Relaxed structures: IrCu2Al4

Hydrostatic pressure was applied to IrCu2Al4. The atoms and the lattice relaxed at each pressure.

IrCu2Al4 (Cmmm), relaxed in PBEsol:
{"group": "Cmmm", "cell": {"a": 6.086, "b": 8.074, "c": 4.064}, "sites": [["Al", "4e", 0.25, 0.25, 0], ["Al", "4h", 0.2247, 0.5, 0.5], ["Cu", "4j", 0, 0.2369, 0.5], ["Ir", "2a", 0, 0, 0]]}

IrCu2Al4 (Cmmm), relaxed in HSE06:
{"group": "Cmmm", "cell": {"a": 6.098, "b": 8.09, "c": 4.098}, "sites": [["Al", "4e", 0.25, 0.25, 0], ["Al", "4h", 0.2258, 0.5, 0.5], ["Cu", "4j", 0, 0.2363, 0.5], ["Ir", "2a", 0, 0, 0]]}

IrCu2Al4 (Cmmm), at 1.5 GPa, relaxed in r2SCAN:
{"group": "Cmmm", "cell": {"a": 6.064, "b": 8.065, "c": 4.062}, "sites": [["Al", "4e", 0.25, 0.25, 0], ["Al", "4h", 0.2255, 0.5, 0.5], ["Cu", "4j", 0, 0.2382, 0.5], ["Ir", "2a", 0, 0, 0]]}

IrCu2Al4 (Cmmm), at 1.5 GPa, relaxed in PBEsol:
{"group": "Cmmm", "cell": {"a": 6.065, "b": 8.052, "c": 4.048}, "sites": [["Al", "4e", 0.25, 0.25, 0], ["Al", "4h", 0.2241, 0.5, 0.5], ["Cu", "4j", 0, 0.2369, 0.5], ["Ir", "2a", 0, 0, 0]]}

IrCu2Al4 (Cmmm), at 1.5 GPa, relaxed in HSE06:
{"group": "Cmmm", "cell": {"a": 6.077, "b": 8.067, "c": 4.081}, "sites": [["Al", "4e", 0.25, 0.25, 0], ["Al", "4h", 0.2253, 0.5, 0.5], ["Cu", "4j", 0, 0.2362, 0.5], ["Ir", "2a", 0, 0, 0]]}

IrCu2Al4 (Cmmm), at 3 GPa, relaxed in r2SCAN:
{"group": "Cmmm", "cell": {"a": 6.045, "b": 8.044, "c": 4.047}, "sites": [["Al", "4e", 0.25, 0.25, 0], ["Al", "4h", 0.225, 0.5, 0.5], ["Cu", "4j", 0, 0.2381, 0.5], ["Ir", "2a", 0, 0, 0]]}

IrCu2Al4 (Cmmm), at 3 GPa, relaxed in PBEsol:
{"group": "Cmmm", "cell": {"a": 6.046, "b": 8.031, "c": 4.032}, "sites": [["Al", "4e", 0.25, 0.25, 0], ["Al", "4h", 0.2236, 0.5, 0.5], ["Cu", "4j", 0, 0.2368, 0.5], ["Ir", "2a", 0, 0, 0]]}

IrCu2Al4 (Cmmm), at 3 GPa, relaxed in HSE06:
{"group": "Cmmm", "cell": {"a": 6.057, "b": 8.046, "c": 4.066}, "sites": [["Al", "4e", 0.25, 0.25, 0], ["Al", "4h", 0.2248, 0.5, 0.5], ["Cu", "4j", 0, 0.2361, 0.5], ["Ir", "2a", 0, 0, 0]]}

IrCu2Al4 (Cmmm), at 4.5 GPa, relaxed in r2SCAN:
{"group": "Cmmm", "cell": {"a": 6.026, "b": 8.024, "c": 4.033}, "sites": [["Al", "4e", 0.25, 0.25, 0], ["Al", "4h", 0.2245, 0.5, 0.5], ["Cu", "4j", 0, 0.238, 0.5], ["Ir", "2a", 0, 0, 0]]}

IrCu2Al4 (Cmmm), at 4.5 GPa, relaxed in PBEsol:
{"group": "Cmmm", "cell": {"a": 6.028, "b": 8.011, "c": 4.017}, "sites": [["Al", "4e", 0.25, 0.25, 0], ["Al", "4h", 0.2231, 0.5, 0.5], ["Cu", "4j", 0, 0.2368, 0.5], ["Ir", "2a", 0, 0, 0]]}

IrCu2Al4 (Cmmm), at 4.5 GPa, relaxed in HSE06:
{"group": "Cmmm", "cell": {"a": 6.037, "b": 8.025, "c": 4.051}, "sites": [["Al", "4e", 0.25, 0.25, 0], ["Al", "4h", 0.2243, 0.5, 0.5], ["Cu", "4j", 0, 0.2361, 0.5], ["Ir", "2a", 0, 0, 0]]}

IrCu2Al4 (Cmmm), at 6 GPa, relaxed in r2SCAN:
{"group": "Cmmm", "cell": {"a": 6.009, "b": 8.004, "c": 4.019}, "sites": [["Al", "4e", 0.25, 0.25, 0], ["Al", "4h", 0.2241, 0.5, 0.5], ["Cu", "4j", 0, 0.238, 0.5], ["Ir", "2a", 0, 0, 0]]}

IrCu2Al4 (Cmmm), at 6 GPa, relaxed in PBEsol:
{"group": "Cmmm", "cell": {"a": 6.011, "b": 7.992, "c": 4.003}, "sites": [["Al", "4e", 0.25, 0.25, 0], ["Al", "4h", 0.2226, 0.5, 0.5], ["Cu", "4j", 0, 0.2367, 0.5], ["Ir", "2a", 0, 0, 0]]}

IrCu2Al4 (Cmmm), at 6 GPa, relaxed in HSE06:
{"group": "Cmmm", "cell": {"a": 6.019, "b": 8.005, "c": 4.037}, "sites": [["Al", "4e", 0.25, 0.25, 0], ["Al", "4h", 0.2239, 0.5, 0.5], ["Cu", "4j", 0, 0.236, 0.5], ["Ir", "2a", 0, 0, 0]]}
